Relaxed structures: RuAl2

The amount of Mn in RuAl2 was varied, by putting it in place of one Ru atom in cells of 48, 24 and 12 atoms. In each cell the atoms and the lattice relaxed.

Mn substituting for Ru in RuAl2 (Fddd), 6.25% Mn, relaxed in r2SCAN (our DFT code) (doubtful: a missing or small moment may come from starting with too little spin, or none):
{"group": "F222", "cell": {"a": 9.383, "b": 15.933, "c": 17.592}, "sites": [["Al", "8f", 0, 0.0855, 0.5], ["Al", "8f", 0, 0.0856, 0], ["Al", "8i", 0.25, 0.0853, 0.75], ["Al", "8i", 0.25, 0.0886, 0.25], ["Al", "16k", 0.002, 0.1656, 0.2497], ["Al", "16k", 0.125, 0.0396, 0.3746], ["Al", "16k", 0.125, 0.0394, 0.8751], ["Al", "16k", 0.1252, 0.2105, 0.8752], ["Al", "16k", 0.1259, 0.2115, 0.373], ["Al", "16k", 0.2491, 0.1646, 0.4995], ["Mn", "4c", 0.25, 0.25, 0.25], ["Ru", "4d", 0.25, 0.25, 0.75], ["Ru", "8e", 0.2494, 0, 0.5], ["Ru", "8f", 0, 0.2499, 0.5], ["Ru", "8g", 0, 0, 0.2498], ["Ru", "16k", 0.125, 0.1247, 0.1245], ["Ru", "16k", 0.126, 0.1249, 0.625]]}

Mn substituting for Ru in RuAl2 (Fddd), 6.25% Mn, relaxed in PBEsol (our DFT code):
{"group": "F222", "cell": {"a": 9.374, "b": 15.928, "c": 17.563}, "sites": [["Al", "8f", 0, 0.0856, 0.5], ["Al", "8f", 0, 0.0857, 0], ["Al", "8i", 0.25, 0.0854, 0.75], ["Al", "8i", 0.25, 0.0885, 0.25], ["Al", "16k", 0.0019, 0.1655, 0.2498], ["Al", "16k", 0.125, 0.0395, 0.3747], ["Al", "16k", 0.125, 0.0394, 0.875], ["Al", "16k", 0.1251, 0.2105, 0.8752], ["Al", "16k", 0.126, 0.2114, 0.373], ["Al", "16k", 0.2492, 0.1646, 0.4995], ["Mn", "4c", 0.25, 0.25, 0.25], ["Ru", "4d", 0.25, 0.25, 0.75], ["Ru", "8e", 0.2495, 0, 0.5], ["Ru", "8f", 0, 0.2498, 0.5], ["Ru", "8g", 0, 0, 0.2498], ["Ru", "16k", 0.125, 0.1247, 0.1246], ["Ru", "16k", 0.126, 0.1248, 0.625]]}

Mn substituting for Ru in RuAl2 (Fddd), 12.5% Mn, spin-polarized, relaxed in r2SCAN (our DFT code):
{"group": "I222", "cell": {"a": 7.984, "b": 8.783, "c": 9.402}, "sites": [["Al", "4e", 0.1715, 0, 0], ["Al", "4f", 0.1684, 0, 0.5], ["Al", "8k", 0.079, 0.2504, 0.3743], ["Al", "8k", 0.0793, 0.2509, 0.8755], ["Al", "8k", 0.1703, 0.4995, 0.751], ["Mn", "2d", 0, 0.5, 0], ["Ru", "2b", 0, 0.5, 0.5], ["Ru", "4i", 0, 0, 0.2497], ["Ru", "8k", 0.2486, 0.2512, 0.1235]]}

Mn substituting for Ru in RuAl2 (Fddd), 12.5% Mn, spin-polarized, relaxed in PBEsol (our DFT code):
{"group": "I222", "cell": {"a": 7.966, "b": 8.762, "c": 9.38}, "sites": [["Al", "4e", 0.1716, 0, 0], ["Al", "4f", 0.1713, 0, 0.5], ["Al", "8k", 0.0784, 0.2521, 0.876], ["Al", "8k", 0.0789, 0.25, 0.3745], ["Al", "8k", 0.1698, 0.4999, 0.2483], ["Mn", "2d", 0, 0.5, 0], ["Ru", "2b", 0, 0.5, 0.5], ["Ru", "4i", 0, 0, 0.2493], ["Ru", "8k", 0.2494, 0.2504, 0.1239]]}

Mn substituting for Ru in RuAl2 (Fddd), 25% Mn, spin-polarized, relaxed in r2SCAN (our DFT code):
{"group": "C222", "cell": {"a": 7.994, "b": 8.778, "c": 4.699}, "sites": [["Al", "4e", 0.1687, 0, 0], ["Al", "4f", 0.1703, 0.5, 0.5], ["Al", "8l", 0.0793, 0.2512, 0.7497], ["Mn", "2b", 0, 0.5, 0], ["Ru", "2d", 0, 0, 0.5], ["Ru", "4k", 0.25, 0.25, 0.2444]]}

Mn substituting for Ru in RuAl2 (Fddd), 25% Mn, spin-polarized, relaxed in PBEsol (our DFT code):
{"group": "C222", "cell": {"a": 7.941, "b": 8.755, "c": 4.684}, "sites": [["Al", "4e", 0.1738, 0, 0], ["Al", "4f", 0.1682, 0.5, 0.5], ["Al", "8l", 0.0777, 0.252, 0.7518], ["Mn", "2b", 0, 0.5, 0], ["Ru", "2d", 0, 0, 0.5], ["Ru", "4k", 0.25, 0.25, 0.247]]}

Mn substituting for Ru in RuAl2 (Fddd), 25% Mn, spin-polarized, relaxed in AM05 (Quantum ESPRESSO):
{"group": "C222", "cell": {"a": 7.929, "b": 8.748, "c": 4.681}, "sites": [["Al", "4e", 0.1733, 0, 0], ["Al", "4f", 0.168, 0.5, 0.5], ["Al", "8l", 0.0781, 0.252, 0.7517], ["Mn", "2b", 0, 0.5, 0], ["Ru", "2d", 0, 0, 0.5], ["Ru", "4k", 0.25, 0.25, 0.2467]]}
